Relaxed structures: Nb4Mo4O19N

A second N atom was put on O sites at different distances from the first, in N-doped NbMoO5. All runs used one cell of 28 atoms, in which the atoms and the lattice relaxed.

Nb4Mo4O19N (I4mm), relaxed in r2SCAN:
{"group": "I4mm", "cell": {"a": 9.851, "c": 8.193}, "sites": [["Mo", "8c", 0.2498, 0.2498, 0.4993], ["N", "2a", 0, 0, 0.3789], ["Nb", "2a", 0, 0, 0.1646], ["Nb", "2a", 0, 0, 0.6513], ["Nb", "4b", 0, 0.5, 0.3426], ["O", "2a", 0, 0, 0.8695], ["O", "4b", 0, 0.5, 0.1245], ["O", "8c", 0.1453, 0.1453, 0.6253], ["O", "8c", 0.1457, 0.1457, 0.1226], ["O", "16e", 0.1424, 0.3563, 0.3783]]}

Nb4Mo4O19N (I4mm), relaxed in PBEsol:
{"group": "I4mm", "cell": {"a": 9.863, "c": 8.087}, "sites": [["Mo", "8c", 0.2498, 0.2498, 0.4994], ["N", "2a", 0, 0, 0.3803], ["Nb", "2a", 0, 0, 0.1606], ["Nb", "2a", 0, 0, 0.649], ["Nb", "4b", 0, 0.5, 0.346], ["O", "2a", 0, 0, 0.8721], ["O", "4b", 0, 0.5, 0.1227], ["O", "8c", 0.1449, 0.1449, 0.6257], ["O", "8c", 0.145, 0.145, 0.1224], ["O", "16e", 0.1421, 0.3567, 0.378]]}

Nb2Mo2O9N (P1), close pair, relaxed in r2SCAN:
28
Lattice="0.0358 0.0002 8.2235 6.969 0.0002 4.1422 0.018 6.9851 4.1119" pbc="T T T"
O 3.512 2.037 5.168
O 3.496 4.937 5.157
N 1.43 6.981 5.216
Mo 3.504 3.487 6.182
O 6.98 1.542 7.22
O 2.02 3.482 7.174
O 4.981 3.506 7.189
N 3.569 6.982 7.184
Nb 6.974 3.479 7.496
Nb 3.562 6.982 8.935
O 3.513 2.042 9.269
O 6.979 3.512 9.271
O 3.531 4.941 9.28
O 1.502 6.981 9.269
O 5.548 6.982 9.262
Mo 3.522 3.491 10.294
Mo 6.976 6.982 10.359
O 6.986 1.501 11.26
O 2.038 3.496 11.286
O 4.998 3.472 11.301
O 6.996 5.436 11.332
O 3.552 6.982 11.391
Nb 6.992 3.499 11.608
Nb 3.44 6.981 13.176
O 6.998 3.466 13.382
O 5.585 6.982 13.374
Mo 7.006 6.982 14.409
O 7.003 5.478 15.372

Nb2Mo2O9N (P1), close pair, relaxed in PBEsol:
28
Lattice="0.0342 0.0001 8.1248 6.9698 0.0001 4.0911 0.0172 6.9929 4.0624" pbc="T T T"
O 3.513 2.029 5.104
O 3.492 4.949 5.091
N 1.433 6.989 5.14
Mo 3.502 3.491 6.104
O 6.981 1.546 7.132
O 2.014 3.483 7.09
O 4.982 3.508 7.104
N 3.571 6.989 7.083
Nb 6.973 3.484 7.388
Nb 3.558 6.989 8.853
O 5.544 6.99 9.145
O 3.508 2.036 9.153
O 6.98 3.512 9.175
O 3.53 4.957 9.166
O 1.507 6.989 9.161
Mo 3.519 3.494 10.166
Mo 6.973 6.989 10.236
O 6.986 1.507 11.133
O 2.032 3.503 11.152
O 4.999 3.478 11.167
O 6.997 5.44 11.195
O 3.567 6.99 11.23
Nb 6.99 3.502 11.45
Nb 3.433 6.989 13.028
O 6.997 3.474 13.237
O 5.583 6.989 13.208
Mo 7.005 6.989 14.242
O 7.002 5.478 15.196

Nb2Mo2O9N (P1), middle pair, relaxed in r2SCAN:
28
Lattice="0.0372 0.0005 8.2464 6.9584 0.0004 4.1549 0.0188 6.9776 4.1237" pbc="T T T"
O 1.444 0.002 1.043
Nb 3.49 0.011 4.835
O 3.494 1.998 5.146
O 3.5 4.985 5.131
Mo 3.505 3.484 6.16
N 2.056 3.492 7.128
O 6.967 1.486 7.225
O 4.988 3.487 7.234
N 3.505 6.965 7.209
O 3.512 0.045 7.298
Nb 0.105 3.482 7.486
Nb 6.927 3.481 7.523
O 5.537 0.001 9.3
O 3.509 2.026 9.334
O 0.063 3.482 9.267
O 6.949 3.483 9.295
O 1.475 6.961 9.315
O 5.542 6.968 9.325
O 3.514 4.949 9.353
Mo 3.518 3.485 10.344
Mo 6.975 6.973 10.359
O 6.964 1.473 11.346
O 2.025 3.482 11.326
O 4.997 3.48 11.319
O 6.989 5.492 11.348
Nb 3.525 6.954 13.2
Mo 6.986 6.969 14.481
O 6.976 5.481 15.471

Nb2Mo2O9N (P1), middle pair, relaxed in PBEsol:
28
Lattice="0.0331 0.0002 8.1481 6.9603 0 4.1019 0.0164 6.9819 4.0742" pbc="T T T"
O 1.448 0.003 1.025
Nb 3.489 0.009 4.802
O 3.493 1.993 5.085
O 3.497 4.99 5.064
Mo 3.508 3.487 6.083
O 6.965 1.49 7.138
N 2.049 3.494 7.052
N 3.499 6.973 7.108
O 3.504 0.041 7.186
O 4.989 3.49 7.151
Nb 0.104 3.484 7.381
Nb 6.932 3.483 7.412
O 3.505 2.021 9.211
O 0.057 3.484 9.174
O 6.957 3.484 9.197
O 3.508 4.958 9.232
O 1.478 6.965 9.202
O 5.53 6.972 9.21
Mo 3.514 3.486 10.213
Mo 6.974 6.976 10.232
O 6.964 1.48 11.212
O 2.019 3.481 11.192
O 4.997 3.481 11.183
O 6.987 5.49 11.213
Nb 3.52 6.959 13.052
O 5.545 6.981 13.257
Mo 6.983 6.974 14.306
O 6.974 5.48 15.287

Nb2Mo2O9N (Imma), far pair, relaxed in r2SCAN:
{"group": "Imma", "cell": {"a": 9.838, "b": 9.838, "c": 8.321}, "sites": [["Mo", "8g", 0.25, 0.0001, 0.75], ["N", "4e", 0, 0.25, 0.3741], ["Nb", "4e", 0, 0.25, 0.0995], ["Nb", "4e", 0, 0.25, 0.5838], ["O", "4e", 0, 0.25, 0.8863], ["O", "16j", 0.1448, 0.104, 0.6286], ["O", "16j", 0.1457, 0.1055, 0.127]]}

Nb2Mo2O9N (Imma), far pair, relaxed in PBEsol:
{"group": "Imma", "cell": {"a": 9.835, "b": 9.835, "c": 8.239}, "sites": [["Mo", "8f", 0.25, 0, 0], ["N", "4e", 0, 0.25, 0.3774], ["Nb", "4e", 0, 0.25, 0.1636], ["Nb", "4e", 0, 0.25, 0.6493], ["O", "4e", 0, 0.25, 0.866], ["O", "16j", 0.1443, 0.1046, 0.6236], ["O", "16j", 0.1455, 0.1056, 0.1216]]}
